Relaxed structures: Ba4CuZn

Films of Ba4CuZn were cut with (110) or (101) faces. Each has the bulk's composition, and bare surfaces. The in-plane lattice was held at the bulk's, and all atoms relaxed.

Ba4CuZn (P4/mmm), relaxed in PBEsol:
{"group": "P4/mmm", "cell": {"a": 3.98, "c": 14.599}, "sites": [["Ba", "2g", 0, 0, 0.3707], ["Ba", "2h", 0.5, 0.5, 0.1225], ["Cu", "1a", 0, 0, 0], ["Zn", "1d", 0.5, 0.5, 0.5]]}

The (110) surface of Ba4CuZn (P4/mmm), 11.3 Å film, relaxed in r2SCAN:
24
Lattice="15.2854 0 0 0 5.7588 0 0 0 21.4484" pbc="T T F"
Ba 5.668 2.879 6.283
Ba 9.617 2.879 6.283
Ba 1.915 0 6.461
Ba 13.37 0 6.461
Zn 7.643 0 6.557
Cu 0 2.879 6.882
Zn 7.643 2.879 9.008
Cu 0 0 9.054
Ba 5.726 0 9.303
Ba 9.56 0 9.303
Ba 1.874 2.879 9.385
Ba 13.411 2.879 9.385
Ba 1.874 0 12.064
Ba 13.411 0 12.064
Ba 5.726 2.879 12.146
Ba 9.56 2.879 12.146
Zn 7.643 0 12.44
Cu 0 2.879 12.394
Cu 0 0 14.567
Zn 7.643 2.879 14.891
Ba 1.915 2.879 14.988
Ba 13.37 2.879 14.988
Ba 5.668 0 15.166
Ba 9.617 0 15.166

The (110) surface of Ba4CuZn (P4/mmm), 11.3 Å film, relaxed in PBEsol:
24
Lattice="14.601 0 0 0 5.6277 0 0 0 21.4484" pbc="T T F"
Ba 5.374 2.814 6.379
Ba 9.227 2.814 6.379
Ba 1.866 0 6.544
Ba 12.735 0 6.544
Zn 7.3 0 6.652
Cu 0 2.814 6.948
Cu 0 0 9.09
Zn 7.3 2.814 9.065
Ba 5.434 0 9.352
Ba 9.167 0 9.352
Ba 1.823 2.814 9.42
Ba 12.778 2.814 9.42
Ba 1.823 0 12.029
Ba 12.778 0 12.029
Ba 5.434 2.814 12.097
Ba 9.167 2.814 12.097
Zn 7.3 0 12.384
Cu 0 2.814 12.358
Cu 0 0 14.5
Zn 7.3 2.814 14.797
Ba 1.866 2.814 14.904
Ba 12.735 2.814 14.904
Ba 5.374 0 15.07
Ba 9.227 0 15.07

The (101) surface of Ba4CuZn (P4/mmm), 11.5 Å film, relaxed in r2SCAN:
18
Lattice="15.8179 0 0 0 4.0721 0 0 0 23.5755" pbc="T T F"
Ba 13.705 2.036 5.729
Ba 9.79 0 6.846
Cu 13.214 0 8.022
Ba 5.724 0 8.944
Zn 8.367 2.036 9.069
Ba 15.463 2.036 9.43
Ba 11.773 2.036 10.026
Ba 3.024 0 11.821
Ba 8.363 0 11.754
Cu 13.602 0 11.788
Zn 5.693 2.036 11.788
Ba 15.432 2.036 13.55
Ba 11.741 2.036 14.146
Zn 3.019 2.036 14.507
Ba 5.663 0 14.631
Cu 13.99 0 15.554
Ba 1.597 0 16.729
Ba 13.5 2.036 17.847

The (101) surface of Ba4CuZn (P4/mmm), 11.5 Å film, relaxed in PBEsol:
18
Lattice="15.1335 0 0 0 3.9794 0 0 0 23.5755" pbc="T T F"
Ba 13.263 1.99 5.873
Ba 9.454 0 6.87
Cu 12.77 0 8.13
Ba 5.292 0 8.992
Zn 7.921 1.99 8.991
Ba 14.934 1.99 9.564
Ba 11.298 1.99 10.003
Ba 8.043 0 11.594
Cu 13.014 0 11.788
Zn 5.447 1.99 11.788
Ba 2.851 0 11.981
Ba 14.729 1.99 13.573
Ba 11.093 1.99 14.012
Ba 5.602 0 14.584
Zn 2.973 1.99 14.584
Cu 13.258 0 15.446
Ba 1.44 0 16.706
Ba 12.765 1.99 17.702
